Relaxed structures: LiFeC2O6

In LiFeC2O6, one O atom in 24 was replaced by N or S. All runs used one cell of 40 atoms, in which the atoms and the lattice relaxed.

N substituting for O in LiFeC2O6 (R-3), 1 in 24, spin-polarized, not the ground state, relaxed in r2SCAN:
40
Lattice="-4.6404 -2.668 5 4.6326 -2.679 4.987 -0.0134 5.3348 4.987" pbc="T T T"
Fe -2.318 -1.328 2.502
O 0.696 -1.077 3.679
O -1.279 -0.054 3.679
C 0.003 0.005 3.672
O 0.593 1.144 3.681
O -2.929 -2.484 6.323
O 1.728 -2.475 6.306
C -2.358 -1.329 6.329
C 2.32 -1.335 6.311
O 3.604 -1.282 6.3
O 1.636 -0.25 6.308
O -3.05 -0.241 6.296
O -0.611 1.511 6.303
C -0.015 2.651 6.311
O 1.266 2.709 6.304
O -0.709 3.73 6.302
N -1.044 -1.266 6.351
Fe -0.034 -0.045 7.45
Fe 4.621 0.002 7.488
Fe 2.305 3.985 7.488
O 0.697 -3.766 8.678
O -1.279 -2.747 8.682
C 0.005 -2.683 8.682
O 0.59 -1.543 8.702
O 3.002 0.24 8.671
O -1.639 0.256 8.678
O 1.017 1.243 8.658
O -3.612 1.283 8.682
C -2.327 1.337 8.669
C 2.295 1.312 8.658
O -1.735 2.476 8.668
O 2.88 2.458 8.671
Li 0.028 2.648 9.882
Li -2.322 -1.335 9.981
Li 2.284 -1.331 9.956
Li 4.613 2.646 9.959
O -0.611 -1.137 11.307
C -0.02 0.003 11.304
O 1.262 0.062 11.289
O -0.716 1.083 11.295

N substituting for O in LiFeC2O6 (R-3), 1 in 24, spin-polarized, not the ground state, relaxed in PBEsol:
40
Lattice="-4.6371 -2.6488 4.9784 4.6337 -2.6868 4.9551 -0.0345 5.3288 4.963" pbc="T T T"
Fe -2.314 -1.325 2.49
O 0.697 -1.083 3.653
O -1.287 -0.062 3.676
C -0.001 0 3.656
O 0.588 1.144 3.661
O 1.722 -2.49 6.264
O -2.878 -2.435 6.272
C -2.328 -1.266 6.338
C 2.313 -1.346 6.27
O 3.602 -1.294 6.262
O 1.632 -0.255 6.265
O -3.052 -0.201 6.284
O -0.626 1.496 6.272
C -0.028 2.642 6.282
O 1.256 2.711 6.26
O -0.73 3.722 6.267
N -0.997 -1.193 6.428
Fe -0.049 -0.069 7.383
Fe -2.317 -3.989 7.452
Fe 4.603 -0.006 7.454
O 0.967 1.217 8.536
O 0.704 -3.752 8.636
C -0.001 -2.674 8.633
O 0.58 -1.523 8.638
O 2.969 0.217 8.609
O -1.651 0.251 8.634
C -2.333 1.338 8.626
C 2.253 1.287 8.575
O 2.828 2.439 8.617
O -1.739 2.482 8.622
O -1.286 -2.749 8.656
O -3.625 1.293 8.652
Li -2.329 -1.323 9.926
Li 2.283 -1.336 9.918
Li -0.001 2.639 9.872
O -0.63 -1.136 11.246
C -0.037 0.006 11.241
O 1.248 0.065 11.219
O -0.733 1.091 11.234
Li -0.036 -0.01 14.887

S substituting for O in LiFeC2O6 (R-3), 1 in 24, spin-polarized, not the ground state, relaxed in r2SCAN:
40
Lattice="-4.7556 -2.645 5.126 4.6312 -2.6318 5.0177 -0.0508 5.4876 5.1849" pbc="T T T"
O -1.28 -0.034 3.616
O 0.71 -1.04 3.687
C -0.006 0.034 3.684
O 0.566 1.182 3.788
Li 4.539 -2.637 5.068
Li 2.288 1.424 5.121
S -0.958 -1.274 6.215
O 1.726 -2.37 6.407
C -2.655 -1.294 6.44
O 3.577 -1.14 6.414
O -3.233 -2.427 6.487
C 2.296 -1.217 6.461
O -3.268 -0.185 6.526
O 1.607 -0.138 6.534
C -0.087 2.845 6.539
O 1.199 2.922 6.531
O -0.806 3.911 6.508
O -0.655 1.698 6.554
Fe 2.231 -3.936 7.546
Fe -2.415 -3.96 7.633
Fe 4.559 0.116 7.673
Fe -0.049 0.143 7.753
O 0.647 -3.673 8.793
O -1.352 -2.695 8.839
C -0.067 -2.603 8.85
O 0.501 -1.453 8.94
O -1.71 0.384 8.903
O 2.993 0.398 8.903
O -3.711 1.362 8.906
C -2.433 1.45 8.881
O 1.023 1.413 8.91
C 2.304 1.482 8.891
O -1.86 2.602 8.868
O 2.883 2.626 8.887
Li -0.031 2.725 9.847
Li 2.181 -1.147 10.274
O -0.743 -0.997 11.605
C -0.171 0.153 11.614
O 1.112 0.245 11.573
O -0.887 1.217 11.629

S substituting for O in LiFeC2O6 (R-3), 1 in 24, spin-polarized, not the ground state, relaxed in PBEsol:
40
Lattice="-4.7536 -2.643 5.1064 4.6386 -2.6332 5.0053 -0.049 5.4922 5.1712" pbc="T T T"
O -1.285 -0.039 3.625
O 0.715 -1.042 3.677
C -0.004 0.033 3.677
O 0.568 1.187 3.772
Li 4.536 -2.632 5.073
Li 2.285 1.43 5.112
S -0.932 -1.274 6.198
O 1.73 -2.37 6.399
C -2.641 -1.291 6.418
C 2.303 -1.213 6.447
O 3.59 -1.142 6.397
O -3.219 -2.427 6.47
O -3.251 -0.178 6.496
O 1.613 -0.131 6.513
O -0.654 1.697 6.534
C -0.086 2.849 6.524
O 1.205 2.93 6.513
O -0.807 3.918 6.495
Fe 2.232 -3.929 7.53
Fe -0.057 0.134 7.729
Fe 4.565 0.118 7.651
O 0.653 -3.679 8.772
O -1.35 -2.691 8.801
C -0.061 -2.602 8.822
C -2.428 1.453 8.85
O -1.856 2.609 8.841
O 0.51 -1.451 8.918
O -1.701 0.385 8.879
O 3.007 0.397 8.878
O -3.71 1.361 8.866
O 1.028 1.408 8.876
C 2.31 1.482 8.863
O 2.89 2.632 8.865
Li -0.037 2.73 9.779
Li 2.189 -1.137 10.253
O 1.126 0.252 11.537
O -0.732 -0.996 11.563
C -0.159 0.158 11.578
O -0.882 1.224 11.595
Fe -2.453 1.529 12.778
